Relaxed structures: BaO6Cl2

Films of BaO6Cl2 with (010) faces were cut to different thicknesses. Each has the bulk's composition, and bare surfaces. The in-plane lattice was held at the bulk's, and all atoms relaxed.

BaO6Cl2 (Fdd2), relaxed in HSE06:
{"group": "Fdd2", "cell": {"a": 11.896, "b": 13.404, "c": 7.824}, "sites": [["Ba", "8a", 0, 0, 0.0026], ["Cl", "16b", 0.0508, 0.2303, 0.6872], ["O", "16b", 0.018, 0.358, 0.2335], ["O", "16b", 0.0339, 0.1936, 0.1336], ["O", "16b", 0.1161, 0.2048, 0.5349]]}

BaO6Cl2 (Fdd2), relaxed in PBEsol:
{"group": "Fdd2", "cell": {"a": 11.752, "b": 13.333, "c": 7.716}, "sites": [["Ba", "8a", 0, 0, 0.0022], ["Cl", "16b", 0.0503, 0.2299, 0.6891], ["O", "16b", 0.0228, 0.3591, 0.2347], ["O", "16b", 0.0351, 0.192, 0.13], ["O", "16b", 0.1192, 0.2021, 0.5356]]}

BaO6Cl2 (Fdd2), relaxed in r2SCAN:
{"group": "Fdd2", "cell": {"a": 11.821, "b": 13.45, "c": 7.691}, "sites": [["Ba", "8a", 0, 0, 0.0002], ["Cl", "16b", 0.0503, 0.2303, 0.6898], ["O", "16b", 0.0226, 0.3576, 0.2329], ["O", "16b", 0.0331, 0.1922, 0.1303], ["O", "16b", 0.1194, 0.2032, 0.5375]]}

The (010) surface of BaO6Cl2 (Fdd2), 6.7 Å film, relaxed in HSE06:
18
Lattice="7.1184 0.0053 0 -2.8247 6.534 0 0 0 19.2419" pbc="T T F"
O 3.514 4.03 6.428
O -0.074 1.217 7.196
O 1.238 4.106 7.171
Cl 2.582 4.662 7.373
Cl 1.15 1.052 8.009
Ba -1.361 3.443 8.128
O -1.533 6.16 8.316
O 3.055 4.172 8.716
O 0.85 1.76 9.293
O 4.409 1.762 9.949
O -0.504 4.17 10.526
O 2.027 6.163 10.926
Ba 2.199 3.446 11.114
Cl 4.709 1.055 11.232
Cl -0.978 4.659 11.869
O 3.486 1.22 12.046
O 4.798 4.109 12.071
O -0.045 4.027 12.813

The (010) surface of BaO6Cl2 (Fdd2), 6.7 Å film, relaxed in PBEsol:
18
Lattice="7.0293 0 0 -2.7941 6.4501 0 0 0 19.2419" pbc="T T F"
O 3.504 3.985 6.411
O 1.192 4.036 7.145
O -0.105 1.173 7.178
Cl 2.548 4.608 7.366
Cl 1.136 1.056 8.007
Ba -1.35 3.39 8.147
O -1.464 6.071 8.336
O 3.024 4.098 8.728
O 0.795 1.776 9.305
O 4.309 1.776 9.936
O -0.491 4.098 10.513
O 2.05 6.071 10.906
Ba 2.165 3.39 11.095
Cl 4.651 1.056 11.234
Cl -0.967 4.608 11.876
O 3.41 1.173 12.064
O 4.707 4.036 12.096
O -0.01 3.985 12.831

The (010) surface of BaO6Cl2 (Fdd2), 6.7 Å film, relaxed in r2SCAN:
18
Lattice="7.0506 -0.0296 0 -2.8298 6.4578 0 0 0 19.2419" pbc="T T F"
O 3.461 4.104 6.418
O -0.034 1.13 7.18
O 1.171 4.071 7.167
Cl 2.516 4.635 7.425
Cl 1.164 1.018 8.055
Ba -1.376 3.363 8.091
O -1.495 6.051 8.408
O 2.998 4.018 8.727
O 0.778 1.743 9.325
O 4.303 1.729 9.917
O -0.527 4.033 10.515
O 2.031 6.036 10.834
Cl 4.689 1.003 11.187
Ba 2.149 3.349 11.151
Cl -1.01 4.65 11.817
O 3.491 1.115 12.062
O 4.696 4.057 12.075
O -0.064 4.119 12.824

The (010) surface of BaO6Cl2 (Fdd2), 10.0 Å film, relaxed in HSE06:
27
Lattice="7.1184 0.0053 0 -2.8247 6.534 0 0 0 22.5749" pbc="T T F"
O 3.534 4.076 6.465
O -0.029 1.125 7.224
O 1.252 4.042 7.184
Cl 2.587 4.591 7.469
Ba -1.324 3.397 8.048
Cl 1.161 0.965 8.086
O -1.538 6.07 8.409
O 3.051 3.969 8.751
O 0.819 1.673 9.353
O 4.491 1.715 9.84
O -0.432 4.063 10.522
O 2.115 6.086 10.724
Cl 4.971 0.976 11.031
Ba 2.184 3.325 11.287
Cl -1.081 4.95 11.543
O 4.744 4.359 11.851
O 3.9 1.219 12.053
O -0.211 4.803 12.735
O 1.21 1.417 13.222
O 2.429 4.377 13.824
O 6.182 1.002 14.166
Ba 3.643 0.135 14.527
Cl 0.424 1.449 14.489
Cl 3.185 4.199 15.106
O 1.044 0.421 15.351
O 3.212 2.756 15.391
O 2.336 4.863 16.11

The (010) surface of BaO6Cl2 (Fdd2), 10.0 Å film, relaxed in PBEsol:
27
Lattice="7.0293 0 0 -2.7941 6.4501 0 0 0 22.5749" pbc="T T F"
O 3.527 4.057 6.465
O -0.048 1.079 7.221
O 1.211 3.984 7.177
Cl 2.557 4.546 7.489
Cl 1.149 0.967 8.113
Ba -1.31 3.344 8.067
O -1.479 5.98 8.471
O 3.026 3.882 8.776
O 0.754 1.694 9.385
O 4.398 1.718 9.831
O -0.437 3.975 10.51
O 2.118 5.978 10.694
Cl 4.915 0.965 11.027
Ba 2.148 3.272 11.287
Cl -1.068 4.894 11.548
O 4.643 4.32 11.881
O 3.821 1.179 12.065
O -0.172 4.718 12.744
O 1.254 1.365 13.19
O 2.359 4.32 13.799
O 6.075 1.02 14.104
Ba 3.59 0.127 14.508
Cl 0.43 1.439 14.461
Cl 3.155 4.154 15.086
O 1.009 0.385 15.353
O 3.175 2.695 15.398
O 2.321 4.849 16.109

The (010) surface of BaO6Cl2 (Fdd2), 10.0 Å film, relaxed in r2SCAN:
27
Lattice="7.0506 -0.0296 0 -2.8298 6.4578 0 0 0 22.5749" pbc="T T F"
O 3.472 4.138 6.454
O -0.01 1.065 7.19
O 1.178 4.04 7.183
Cl 2.523 4.58 7.505
Ba -1.354 3.334 8.022
Cl 1.153 0.954 8.11
O -1.526 5.984 8.478
O 2.995 3.855 8.746
O 0.729 1.68 9.362
O 4.386 1.684 9.842
O -0.489 3.973 10.507
O 2.103 5.968 10.687
Cl 4.919 0.939 11.027
Ba 2.128 3.241 11.287
Cl -1.094 4.887 11.548
O 4.64 4.302 11.888
O 3.84 1.131 12.068
O -0.198 4.694 12.733
O 1.252 1.337 13.213
O 2.347 4.28 13.829
O 6.097 0.979 14.097
Cl 0.417 1.437 14.465
Ba 3.597 0.083 14.553
Cl 3.2 4.135 15.07
O 0.982 0.414 15.385
O 3.238 2.687 15.392
O 2.417 4.831 16.121

The (010) surface of BaO6Cl2 (Fdd2), 13.3 Å film, relaxed in HSE06:
36
Lattice="7.1184 0.0053 0 -2.8247 6.534 0 0 0 25.9079" pbc="T T F"
O 3.512 4.038 6.422
O 1.229 4.003 7.142
O -0.081 1.09 7.225
Cl 2.56 4.568 7.413
Cl 1.122 0.951 8.071
Ba -1.355 3.377 8.061
O -1.56 6.061 8.414
O 3.027 3.977 8.709
O 0.79 1.676 9.332
O 4.422 1.751 9.888
O -0.46 4.047 10.537
O 2.038 6.088 10.689
Cl 4.894 0.965 11.059
Ba 2.186 3.339 11.228
Cl -1.09 4.946 11.558
O 4.709 4.393 11.846
O 3.825 1.174 12.08
O -0.246 4.768 12.759
O 1.166 1.501 13.149
O 2.413 4.441 13.828
O 6.121 1.126 14.062
Cl 0.322 1.679 14.35
Ba 3.598 0.072 14.68
Cl 3.482 4.232 14.848
O 3.45 2.821 15.219
O 0.952 0.78 15.371
O 3.009 5.018 16.02
O -0.623 4.943 16.576
O 4.439 0.71 17.199
O -0.148 2.794 17.494
Ba 0.057 0.11 17.847
Cl -0.29 4.218 17.837
Cl 3.972 1.301 18.495
O -1.493 4.357 18.683
O 2.641 0.736 18.766
O 4.925 0.771 19.486

The (010) surface of BaO6Cl2 (Fdd2), 13.3 Å film, relaxed in PBEsol:
36
Lattice="7.0293 0 0 -2.7941 6.4501 0 0 0 25.9079" pbc="T T F"
O 3.5 4.02 6.433
O 1.183 3.947 7.144
O -0.1 1.056 7.229
Cl 2.524 4.526 7.439
Cl 1.111 0.957 8.102
Ba -1.346 3.329 8.088
O -1.499 5.974 8.469
O 2.998 3.896 8.744
O 0.73 1.694 9.374
O 4.33 1.756 9.889
O -0.462 3.965 10.531
O 2.052 5.987 10.678
Cl 4.839 0.961 11.071
Ba 2.151 3.288 11.236
Cl -1.073 4.883 11.578
O 4.618 4.334 11.896
O 3.743 1.137 12.101
O -0.194 4.677 12.777
O 1.203 1.452 13.131
O 2.346 4.362 13.807
O 6.015 1.109 14.012
Cl 0.324 1.658 14.33
Ba 3.548 0.062 14.672
Cl 3.442 4.186 14.837
O 3.45 2.762 15.23
O 0.935 0.74 15.377
O 2.933 4.981 16.019
O -0.667 4.919 16.534
O 4.395 0.67 17.164
O -0.102 2.749 17.439
Ba 0.051 0.104 17.82
Cl -0.286 4.182 17.806
Cl 3.921 1.301 18.468
O -1.497 4.282 18.679
O 2.58 0.722 18.764
O 4.898 0.795 19.475

The (010) surface of BaO6Cl2 (Fdd2), 13.3 Å film, relaxed in r2SCAN:
36
Lattice="7.0506 -0.0296 0 -2.8298 6.4578 0 0 0 25.9079" pbc="T T F"
O 3.454 4.095 6.41
O 1.159 4.004 7.137
O -0.044 1.037 7.186
Cl 2.501 4.558 7.445
Ba -1.376 3.315 8.021
Cl 1.131 0.936 8.093
O -1.539 5.97 8.469
O 2.976 3.866 8.706
O 0.72 1.671 9.343
O 4.34 1.707 9.867
O -0.501 3.956 10.506
O 2.042 5.97 10.664
Cl 4.858 0.932 11.046
Ba 2.133 3.256 11.234
Cl -1.092 4.875 11.55
O 4.621 4.319 11.869
O 3.776 1.103 12.08
O -0.22 4.655 12.744
O 1.195 1.426 13.164
O 2.361 4.332 13.828
O 6.036 1.09 14.039
Cl 0.323 1.646 14.358
Ba 3.548 0.027 14.674
Cl 3.443 4.161 14.862
O 3.457 2.741 15.244
O 0.914 0.727 15.402
O 2.925 4.936 16.041
O -0.695 4.9 16.565
O 4.391 0.637 17.202
O -0.124 2.741 17.439
Cl -0.284 4.165 17.815
Ba 0.039 0.086 17.887
Cl 3.916 1.329 18.463
O -1.459 4.266 18.722
O 2.574 0.775 18.771
O 4.869 0.866 19.498
